Relaxed structures: Ti4N

In Ti4N, one N atom in 6 was replaced by C or O. All runs used one cell of 30 atoms, in which the atoms and the lattice relaxed.

Ti4N (Cmmm), relaxed in r2SCAN+D3(BJ):
{"group": "Cmmm", "cell": {"a": 6.888, "b": 6.923, "c": 3.001}, "sites": [["N", "2c", 0, 0.5, 0.5], ["Ti", "4h", 0.2028, 0, 0.5], ["Ti", "4i", 0, 0.2953, 0]]}

Ti4N (Cmmm), relaxed in HSE06:
{"group": "Cmmm", "cell": {"a": 6.902, "b": 6.948, "c": 3.003}, "sites": [["N", "2c", 0, 0.5, 0.5], ["Ti", "4h", 0.2018, 0, 0.5], ["Ti", "4i", 0, 0.2988, 0]]}

Ti4N (Cmmm), relaxed in HSEsol:
{"group": "Cmmm", "cell": {"a": 6.851, "b": 6.894, "c": 2.981}, "sites": [["N", "2c", 0, 0.5, 0.5], ["Ti", "4h", 0.2019, 0, 0.5], ["Ti", "4i", 0, 0.2983, 0]]}

C substituting for N in Ti4N (Cmmm), 1 in 6, relaxed in r2SCAN:
{"group": "Immm", "cell": {"a": 6.956, "b": 6.96, "c": 18.175}, "sites": [["C", "2c", 0, 0, 0.5], ["N", "2a", 0, 0, 0], ["N", "4i", 0, 0, 0.1666], ["N", "4i", 0, 0, 0.3331], ["Ti", "4e", 0.2045, 0.5, 0.5], ["Ti", "4f", 0.2024, 0.5, 0], ["Ti", "8l", 0, 0.2034, 0.0836], ["Ti", "8l", 0, 0.2041, 0.2495], ["Ti", "8l", 0, 0.2055, 0.4153], ["Ti", "8m", 0.2036, 0.5, 0.1669], ["Ti", "8m", 0.2039, 0.5, 0.3331]]}

C substituting for N in Ti4N (Cmmm), 1 in 6, relaxed in PBEsol:
{"group": "Immm", "cell": {"a": 6.867, "b": 6.928, "c": 18.031}, "sites": [["C", "2c", 0, 0, 0.5], ["N", "2a", 0, 0, 0], ["N", "4i", 0, 0, 0.1666], ["N", "4i", 0, 0, 0.3331], ["Ti", "4g", 0, 0.2941, 0], ["Ti", "4h", 0, 0.2966, 0.5], ["Ti", "8l", 0, 0.2948, 0.1669], ["Ti", "8l", 0, 0.2951, 0.3332], ["Ti", "8m", 0.2046, 0, 0.0836], ["Ti", "8m", 0.2052, 0, 0.2496], ["Ti", "8m", 0.2069, 0, 0.4152]]}

C substituting for N in Ti4N (Cmmm), 1 in 6, relaxed in r2SCAN+D3(BJ):
{"group": "Immm", "cell": {"a": 6.91, "b": 6.915, "c": 18.074}, "sites": [["C", "2c", 0, 0, 0.5], ["N", "2a", 0, 0, 0], ["N", "4i", 0, 0, 0.1666], ["N", "4i", 0, 0, 0.3331], ["Ti", "4g", 0, 0.2959, 0], ["Ti", "4h", 0, 0.2979, 0.5], ["Ti", "8l", 0, 0.2965, 0.1668], ["Ti", "8l", 0, 0.2967, 0.3331], ["Ti", "8m", 0.2045, 0, 0.0836], ["Ti", "8m", 0.2052, 0, 0.2495], ["Ti", "8m", 0.2066, 0, 0.4153]]}

C substituting for N in Ti4N (Cmmm), 1 in 6, relaxed in HSE06:
{"group": "Immm", "cell": {"a": 6.917, "b": 6.952, "c": 18.08}, "sites": [["C", "2c", 0, 0, 0.5], ["N", "2a", 0, 0, 0], ["N", "4i", 0, 0, 0.1667], ["N", "4i", 0, 0, 0.3331], ["Ti", "4e", 0.2022, 0.5, 0.5], ["Ti", "4f", 0.2007, 0.5, 0], ["Ti", "8l", 0, 0.2006, 0.0834], ["Ti", "8l", 0, 0.2013, 0.2495], ["Ti", "8l", 0, 0.203, 0.4156], ["Ti", "8m", 0.2018, 0.5, 0.1669], ["Ti", "8m", 0.2022, 0.5, 0.3333]]}

C substituting for N in Ti4N (Cmmm), 1 in 6, relaxed in HSEsol:
{"group": "Immm", "cell": {"a": 6.869, "b": 6.893, "c": 17.958}, "sites": [["C", "2c", 0, 0, 0.5], ["N", "2a", 0, 0, 0], ["N", "4i", 0, 0, 0.1667], ["N", "4i", 0, 0, 0.3332], ["Ti", "4e", 0.2027, 0.5, 0.5], ["Ti", "4f", 0.2009, 0.5, 0], ["Ti", "8l", 0, 0.2011, 0.0835], ["Ti", "8l", 0, 0.2019, 0.2495], ["Ti", "8l", 0, 0.2037, 0.4154], ["Ti", "8m", 0.2021, 0.5, 0.1668], ["Ti", "8m", 0.2024, 0.5, 0.3333]]}

O substituting for N in Ti4N (Cmmm), 1 in 6, relaxed in r2SCAN:
{"group": "Immm", "cell": {"a": 6.924, "b": 6.971, "c": 18.082}, "sites": [["N", "2a", 0, 0, 0], ["N", "4i", 0, 0, 0.1666], ["N", "4i", 0, 0, 0.3334], ["O", "2c", 0, 0, 0.5], ["Ti", "4e", 0.2029, 0.5, 0.5], ["Ti", "4f", 0.2011, 0.5, 0], ["Ti", "8l", 0, 0.2036, 0.2502], ["Ti", "8l", 0, 0.2042, 0.083], ["Ti", "8l", 0, 0.2063, 0.4156], ["Ti", "8m", 0.203, 0.5, 0.3333], ["Ti", "8m", 0.2031, 0.5, 0.1665]]}

O substituting for N in Ti4N (Cmmm), 1 in 6, relaxed in PBEsol:
{"group": "Immm", "cell": {"a": 6.889, "b": 6.892, "c": 17.935}, "sites": [["N", "2a", 0, 0, 0], ["N", "4i", 0, 0, 0.1666], ["N", "4i", 0, 0, 0.3333], ["O", "2c", 0, 0, 0.5], ["Ti", "4g", 0, 0.2962, 0], ["Ti", "4h", 0, 0.298, 0.5], ["Ti", "8l", 0, 0.2958, 0.3335], ["Ti", "8l", 0, 0.2961, 0.1667], ["Ti", "8m", 0.2047, 0, 0.2502], ["Ti", "8m", 0.2052, 0, 0.083], ["Ti", "8m", 0.2069, 0, 0.4158]]}

O substituting for N in Ti4N (Cmmm), 1 in 6, relaxed in r2SCAN+D3(BJ):
{"group": "Immm", "cell": {"a": 6.884, "b": 6.922, "c": 17.98}, "sites": [["N", "2a", 0, 0, 0], ["N", "4i", 0, 0, 0.1666], ["N", "4i", 0, 0, 0.3334], ["O", "2c", 0, 0, 0.5], ["Ti", "4e", 0.2027, 0.5, 0.5], ["Ti", "4f", 0.201, 0.5, 0], ["Ti", "8l", 0, 0.2047, 0.2502], ["Ti", "8l", 0, 0.2053, 0.0831], ["Ti", "8l", 0, 0.2073, 0.4157], ["Ti", "8m", 0.2027, 0.5, 0.3333], ["Ti", "8m", 0.2028, 0.5, 0.1665]]}

O substituting for N in Ti4N (Cmmm), 1 in 6, relaxed in HSE06:
{"group": "Immm", "cell": {"a": 6.905, "b": 6.929, "c": 18.008}, "sites": [["N", "2a", 0, 0, 0], ["N", "4i", 0, 0, 0.1666], ["N", "4i", 0, 0, 0.3334], ["O", "2c", 0, 0, 0.5], ["Ti", "4e", 0.2025, 0.5, 0.5], ["Ti", "4f", 0.2004, 0.5, 0], ["Ti", "8l", 0, 0.202, 0.2502], ["Ti", "8l", 0, 0.2026, 0.083], ["Ti", "8l", 0, 0.2044, 0.4154], ["Ti", "8m", 0.2025, 0.5, 0.3333], ["Ti", "8m", 0.2025, 0.5, 0.1665]]}

O substituting for N in Ti4N (Cmmm), 1 in 6, relaxed in HSEsol:
{"group": "Immm", "cell": {"a": 6.852, "b": 6.878, "c": 17.876}, "sites": [["N", "2a", 0, 0, 0], ["N", "4i", 0, 0, 0.1666], ["N", "4i", 0, 0, 0.3334], ["O", "2c", 0, 0, 0.5], ["Ti", "4e", 0.2024, 0.5, 0.5], ["Ti", "4f", 0.2006, 0.5, 0], ["Ti", "8l", 0, 0.2022, 0.2502], ["Ti", "8l", 0, 0.2028, 0.083], ["Ti", "8l", 0, 0.2043, 0.4156], ["Ti", "8m", 0.2024, 0.5, 0.3333], ["Ti", "8m", 0.2025, 0.5, 0.1665]]}
